Crystal record: HfTi3V2C5N (Pmm2)

This crystal was derived from ZrTi3V2N6 (Pmm2; itself made from TiN by substitution) by replacing Zr by Hf, then replacing 83.3% of the N by C in an ordered pattern.

How was it computed?
We optimised the atoms and lattice with plane-wave PBEsol in VASP, keeping the symmetry. For comparison we relaxed it with the machine-learned potential PET-OMat-S.

Computing times, on virtual CPUs of a shared server
Method | k-points | One run
PBEsol (VASP) | 11×8×4 | 2.8 min on 4 CPUs
PET-OMat-S | n/a | under 1 s on 1 CPU
One run is the wall time to compute the 12-atom cell from scratch, at fixed geometry with those k-points, plus any analysis of its bands, orbitals and charges, which differs between methods.

The density of states is a broadened average over interpolated bands, and can be 20% or more from the value at the Fermi level itself. The formation energy's elemental references include diamond-cubic C.

What does the calculation predict?
Property | Method and value
Formation energy (eV/atom) | PBEsol gives −0.887, PET-OMat-S gives −0.830
Volume per atom (Å³) | PBEsol gives 9.85, PET-OMat-S gives 10.15
Bulk modulus (GPa) | PET-OMat-S gives 255
Density of states within 0.4 eV of E_F (states/eV per atom) | PBEsol gives 0.39

It has no band gap in PBEsol, and the states at the Fermi level are mainly V d and Ti d.

What is known of its stability?
At 0 K, PET-OMat-S finds it unstable, with imaginary vibration in a supercell of 48 atoms (down to 109i cm⁻¹).

Where are the atoms?
The crystal is orthorhombic (Pmm2). Its primitive cell in POSCAR format:
HfTi3V2C5N
1.0
-3.0191 0 0
0 -4.3082 0
0 0 9.0879
N C Ti V Hf
1 5 3 2 1
Direct
0 0.5 0.6659
0.5 0 0.5155
0 0.5 0.3425
0.5 0 0.1584
0 0.5 0.9942
0.5 0 0.8265
0 0 0.9937
0.5 0.5 0.8279
0.5 0.5 0.1627
0 0 0.6708
0.5 0.5 0.5046
0 0 0.3374